Relaxed structures: Ta2Ni

Biaxial strain was applied to Ta2Ni in the (001) plane. Positive strain is tensile. The atoms and the rest of the lattice relaxed, so that the only stress is the imposed one.

Ta2Ni (I4/mcm), relaxed in AM05 (VASP):
{"group": "I4/mcm", "cell": {"a": 6.154, "c": 4.802}, "sites": [["Ni", "4a", 0, 0, 0.25], ["Ta", "8h", 0.1588, 0.3412, 0.5]]}

Ta2Ni (I4/mcm), relaxed in BEEF-vdW (VASP):
{"group": "I4/mcm", "cell": {"a": 6.24, "c": 4.873}, "sites": [["Ni", "4a", 0, 0, 0.25], ["Ta", "8h", 0.1585, 0.3415, 0.5]]}

Ta2Ni (I4/mcm), -3% biaxial strain in the (001) plane, relaxed in r2SCAN (our DFT code):
{"group": "I4/mcm", "cell": {"a": 6.003, "c": 4.953}, "sites": [["Ni", "4a", 0, 0, 0.25], ["Ta", "8h", 0.1591, 0.3409, 0]]}

Ta2Ni (I4/mcm), -3% biaxial strain in the (001) plane, relaxed in PBEsol (our DFT code):
{"group": "I4/mcm", "cell": {"a": 5.976, "c": 4.93}, "sites": [["Ni", "4a", 0, 0, 0.25], ["Ta", "8h", 0.1588, 0.3412, 0]]}

Ta2Ni (I4/mcm), -3% biaxial strain in the (001) plane, relaxed in BEEF-vdW (VASP):
{"group": "I4/mcm", "cell": {"a": 6.053, "c": 4.997}, "sites": [["Ni", "4a", 0, 0, 0.25], ["Ta", "8h", 0.1588, 0.3412, 0]]}

Ta2Ni (I4/mcm), -3% biaxial strain in the (001) plane, relaxed in r2SCAN+SOC (our DFT code):
{"group": "I4/mcm", "cell": {"a": 5.999, "c": 4.954}, "sites": [["Ni", "4a", 0, 0, 0.25], ["Ta", "8h", 0.1592, 0.3408, 0]]}

Ta2Ni (I4/mcm), -3% biaxial strain in the (001) plane, relaxed in HSE06 (our DFT code):
{"group": "I4/mcm", "cell": {"a": 6.0, "c": 4.942}, "sites": [["Ni", "4a", 0, 0, 0.25], ["Ta", "8h", 0.1593, 0.3407, 0]]}

Ta2Ni (I4/mcm), -1.5% biaxial strain in the (001) plane, relaxed in r2SCAN (our DFT code):
{"group": "I4/mcm", "cell": {"a": 6.096, "c": 4.892}, "sites": [["Ni", "4a", 0, 0, 0.25], ["Ta", "8h", 0.1591, 0.3409, 0.5]]}

Ta2Ni (I4/mcm), -1.5% biaxial strain in the (001) plane, relaxed in PBEsol (our DFT code):
{"group": "I4/mcm", "cell": {"a": 6.069, "c": 4.864}, "sites": [["Ni", "4a", 0, 0, 0.25], ["Ta", "8h", 0.1588, 0.3412, 0.5]]}

Ta2Ni (I4/mcm), -1.5% biaxial strain in the (001) plane, relaxed in BEEF-vdW (VASP):
{"group": "I4/mcm", "cell": {"a": 6.146, "c": 4.929}, "sites": [["Ni", "4a", 0, 0, 0.25], ["Ta", "8h", 0.1586, 0.3414, 0.5]]}

Ta2Ni (I4/mcm), -1.5% biaxial strain in the (001) plane, relaxed in r2SCAN+SOC (our DFT code):
{"group": "I4/mcm", "cell": {"a": 6.092, "c": 4.893}, "sites": [["Ni", "4a", 0, 0, 0.25], ["Ta", "8h", 0.1591, 0.3409, 0.5]]}

Ta2Ni (I4/mcm), -1.5% biaxial strain in the (001) plane, relaxed in HSE06 (our DFT code):
{"group": "I4/mcm", "cell": {"a": 6.093, "c": 4.891}, "sites": [["Ni", "4a", 0, 0, 0.25], ["Ta", "8h", 0.1592, 0.3408, 0.5]]}

Ta2Ni (I4/mcm), +1.5% biaxial strain in the (001) plane, relaxed in r2SCAN (our DFT code):
{"group": "I4/mcm", "cell": {"a": 6.281, "c": 4.793}, "sites": [["Ni", "4a", 0, 0, 0.25], ["Ta", "8h", 0.159, 0.341, 0.5]]}

Ta2Ni (I4/mcm), +1.5% biaxial strain in the (001) plane, relaxed in PBEsol (our DFT code):
{"group": "I4/mcm", "cell": {"a": 6.254, "c": 4.757}, "sites": [["Ni", "4a", 0, 0, 0.25], ["Ta", "8h", 0.1587, 0.3413, 0.5]]}

Ta2Ni (I4/mcm), +1.5% biaxial strain in the (001) plane, relaxed in BEEF-vdW (VASP):
{"group": "I4/mcm", "cell": {"a": 6.333, "c": 4.821}, "sites": [["Ni", "4a", 0, 0, 0.25], ["Ta", "8h", 0.1584, 0.3416, 0.5]]}

Ta2Ni (I4/mcm), +1.5% biaxial strain in the (001) plane, relaxed in r2SCAN+SOC (our DFT code):
{"group": "I4/mcm", "cell": {"a": 6.277, "c": 4.793}, "sites": [["Ni", "4a", 0, 0, 0.25], ["Ta", "8h", 0.159, 0.341, 0.5]]}

Ta2Ni (I4/mcm), +1.5% biaxial strain in the (001) plane, relaxed in HSE06 (our DFT code):
{"group": "I4/mcm", "cell": {"a": 6.278, "c": 4.796}, "sites": [["Ni", "4a", 0, 0, 0.25], ["Ta", "8h", 0.159, 0.341, 0.5]]}

Ta2Ni (I4/mcm), +3% biaxial strain in the (001) plane, relaxed in r2SCAN (our DFT code):
{"group": "I4/mcm", "cell": {"a": 6.374, "c": 4.742}, "sites": [["Ni", "4a", 0, 0, 0.25], ["Ta", "8h", 0.1589, 0.3411, 0.5]]}

Ta2Ni (I4/mcm), +3% biaxial strain in the (001) plane, relaxed in PBEsol (our DFT code):
{"group": "I4/mcm", "cell": {"a": 6.346, "c": 4.705}, "sites": [["Ni", "4a", 0, 0, 0.25], ["Ta", "8h", 0.1586, 0.3414, 0.5]]}

Ta2Ni (I4/mcm), +3% biaxial strain in the (001) plane, relaxed in AM05 (VASP):
{"group": "I4/mcm", "cell": {"a": 6.337, "c": 4.699}, "sites": [["Ni", "4a", 0, 0, 0.25], ["Ta", "8h", 0.1586, 0.3414, 0.5]]}

Ta2Ni (I4/mcm), +3% biaxial strain in the (001) plane, relaxed in BEEF-vdW (VASP):
{"group": "I4/mcm", "cell": {"a": 6.427, "c": 4.767}, "sites": [["Ni", "4a", 0, 0, 0.25], ["Ta", "8h", 0.1582, 0.3418, 0.5]]}

Ta2Ni (I4/mcm), +3% biaxial strain in the (001) plane, relaxed in r2SCAN+SOC (our DFT code):
{"group": "I4/mcm", "cell": {"a": 6.37, "c": 4.743}, "sites": [["Ni", "4a", 0, 0, 0.25], ["Ta", "8h", 0.1589, 0.3411, 0.5]]}

Ta2Ni (I4/mcm), +3% biaxial strain in the (001) plane, relaxed in HSE06 (our DFT code):
{"group": "I4/mcm", "cell": {"a": 6.371, "c": 4.746}, "sites": [["Ni", "4a", 0, 0, 0.25], ["Ta", "8h", 0.1588, 0.3412, 0.5]]}

Ta2Ni (I4/mcm), +3% biaxial strain in the (001) plane, other dimensions held, relaxed in r2SCAN (our DFT code):
{"group": "I4/mcm", "cell": {"a": 6.374, "c": 4.842}, "sites": [["Ni", "4a", 0, 0, 0.25], ["Ta", "8h", 0.1592, 0.3408, 0.5]]}

Ta2Ni (I4/mcm), +3% biaxial strain in the (001) plane, other dimensions held, relaxed in PBEsol (our DFT code):
{"group": "I4/mcm", "cell": {"a": 6.346, "c": 4.809}, "sites": [["Ni", "4a", 0, 0, 0.25], ["Ta", "8h", 0.159, 0.341, 0.5]]}

Ta2Ni (I4/mcm), +3% biaxial strain in the (001) plane, other dimensions held, relaxed in BEEF-vdW (VASP):
{"group": "I4/mcm", "cell": {"a": 6.427, "c": 4.873}, "sites": [["Ni", "4a", 0, 0, 0.25], ["Ta", "8h", 0.1585, 0.3415, 0.5]]}

Ta2Ni (I4/mcm), +3% biaxial strain in the (001) plane, other dimensions held, relaxed in r2SCAN+SOC (our DFT code):
{"group": "I4/mcm", "cell": {"a": 6.37, "c": 4.842}, "sites": [["Ni", "4a", 0, 0, 0.25], ["Ta", "8h", 0.1592, 0.3408, 0.5]]}

Ta2Ni (I4/mcm), +3% biaxial strain in the (001) plane, other dimensions held, relaxed in HSE06 (our DFT code):
{"group": "I4/mcm", "cell": {"a": 6.371, "c": 4.845}, "sites": [["Ni", "4a", 0, 0, 0.25], ["Ta", "8h", 0.1592, 0.3408, 0.5]]}
